Relaxed structures: WMoO6

Shear strain was applied to WMoO6 between [001] and [010]. The strain is the decrease of the right angle between them, in hundredths of a radian. Indices refer to the conventional cell of the ordered crystal (Pc). Only the atoms relaxed in the strained cells.

WMoO6 (Pc), relaxed in r2SCAN (VASP):
{"group": "Pc", "cell": {"a": 7.266, "b": 5.375, "c": 5.516, "beta": 90.94}, "sites": [["Mo", "2a", 0.0014, 0.2577, 0.9581], ["O", "2a", 0.0416, 0.0475, 0.1907], ["O", "2a", 0.2506, 0.3173, 0.872], ["O", "2a", 0.4669, 0.0022, 0.6064], ["O", "2a", 0.5393, 0.4992, 0.6096], ["O", "2a", 0.7552, 0.1784, 0.884], ["O", "2a", 0.9646, 0.4666, 0.6137], ["W", "2a", 0.5013, 0.2501, 0.8168]]}

WMoO6 (Pc), +1.2% shear strain between [001] and [010], relaxed in r2SCAN (VASP):
16
Lattice="-0.0794 -0.0002 -7.2652 -0.0328 -5.3744 -0.0002 -5.5163 -0.0325 -0.0353" pbc="T T T"
O -4.982 -2.539 -7.054
O -2.223 -2.879 -7.005
O -0.702 -4.418 -5.489
O -3.49 -0.975 -5.51
O -4.967 -2.713 -3.934
O -2.206 -2.696 -3.949
W -3.816 -1.382 -3.668
W -1.075 -4.051 -3.648
O -2.247 -5.367 -3.42
O -4.97 -0.041 -3.407
O -0.773 -3.672 -1.823
O -3.469 -1.728 -1.844
O -4.502 -5.152 -0.349
O -1.711 -0.269 -0.298
Mo -0.258 -3.98 -0.013
Mo -2.996 -1.392 -0.029

WMoO6 (Pc), +1.2% shear strain between [001] and [010], relaxed in PBE (VASP):
16
Lattice="-0.0254 -0.0002 -7.4433 -0.0332 -5.5416 0 -5.5827 -0.0335 0.0056" pbc="T T T"
O -2.138 -2.901 -7.375
O -4.93 -2.692 -7.413
O -0.686 -4.252 -5.614
O -3.515 -1.309 -5.614
O -4.997 -2.779 -3.78
O -2.206 -2.793 -3.821
O -2.234 -5.523 -3.698
W -1.061 -4.177 -3.74
W -3.835 -1.422 -3.731
O -4.993 -0.05 -3.657
O -0.74 -4.079 -1.866
O -3.46 -1.488 -1.866
O -4.626 -5.382 -0.102
O -1.802 -0.213 -0.064
Mo -0.27 -4.115 -0.021
Mo -3.042 -1.425 -0.008

WMoO6 (Pc), +2.4% shear strain between [001] and [010], relaxed in r2SCAN (VASP):
16
Lattice="-0.0794 -0.0004 -7.2652 -0.0656 -5.3744 -0.0004 -5.5163 -0.0651 -0.0353" pbc="T T T"
O -5.003 -2.566 -7.076
O -2.243 -2.894 -6.987
O -0.697 -4.417 -5.488
O -3.527 -0.994 -5.512
O -2.221 -2.706 -3.969
O -4.984 -2.737 -3.913
W -3.822 -1.419 -3.666
W -1.098 -4.071 -3.645
O -2.276 -5.379 -3.442
O -4.965 -0.065 -3.39
O -0.828 -3.68 -1.821
O -3.45 -1.748 -1.847
O -4.534 -5.18 -0.369
O -1.711 -0.285 -0.275
Mo -0.285 -3.971 -0.014
Mo -3.005 -1.399 -0.026

WMoO6 (Pc), +2.4% shear strain between [001] and [010], relaxed in PBE (VASP):
16
Lattice="-0.0254 -0.0004 -7.4433 -0.0664 -5.5416 0.0001 -5.5827 -0.0671 0.0056" pbc="T T T"
O -4.947 -2.728 -7.417
O -2.155 -2.916 -7.345
O -0.687 -4.271 -5.613
O -3.546 -1.31 -5.615
O -5.012 -2.802 -3.776
O -2.222 -2.802 -3.85
O -2.263 -5.532 -3.702
W -1.083 -4.198 -3.742
W -3.84 -1.459 -3.729
O -4.989 -0.072 -3.628
O -0.789 -4.065 -1.864
O -3.445 -1.527 -1.867
O -4.664 -5.419 -0.132
O -1.808 -0.228 -0.059
Mo -0.298 -4.106 -0.024
Mo -3.052 -1.432 -0.005

WMoO6 (Pc), +3.6% shear strain between [001] and [010], relaxed in r2SCAN (VASP):
16
Lattice="-0.0794 -0.0006 -7.2652 -0.0984 -5.3744 -0.0006 -5.5163 -0.0976 -0.0353" pbc="T T T"
O -5.022 -2.596 -7.094
O -2.26 -2.906 -6.97
O -0.698 -4.416 -5.487
O -3.561 -1.013 -5.513
O -2.233 -2.716 -3.986
O -4.998 -2.763 -3.895
W -3.825 -1.458 -3.665
W -1.119 -4.094 -3.647
O -2.305 -5.39 -3.46
O -4.96 -0.089 -3.373
O -0.877 -3.685 -1.82
O -3.434 -1.769 -1.849
O -4.573 -5.213 -0.387
O -1.717 -0.296 -0.256
Mo -0.314 -3.961 -0.018
Mo -3.015 -1.405 -0.022

WMoO6 (Pc), +3.6% shear strain between [001] and [010], relaxed in PBE (VASP):
16
Lattice="-0.0254 -0.0006 -7.4433 -0.0996 -5.5416 0.0001 -5.5827 -0.1006 0.0056" pbc="T T T"
O -4.964 -2.766 -7.43
O -2.172 -2.929 -7.312
O -0.68 -4.286 -5.611
O -3.586 -1.314 -5.616
O -2.236 -2.811 -3.883
O -5.024 -2.824 -3.765
O -2.288 -5.542 -3.715
W -1.103 -4.219 -3.744
W -3.843 -1.496 -3.725
O -4.982 -0.094 -3.596
O -0.847 -4.054 -1.863
O -3.424 -1.562 -1.869
O -4.707 -5.459 -0.167
Mo -0.329 -4.098 -0.028
Mo -3.064 -1.439 0.002
O -1.817 -0.241 -0.046
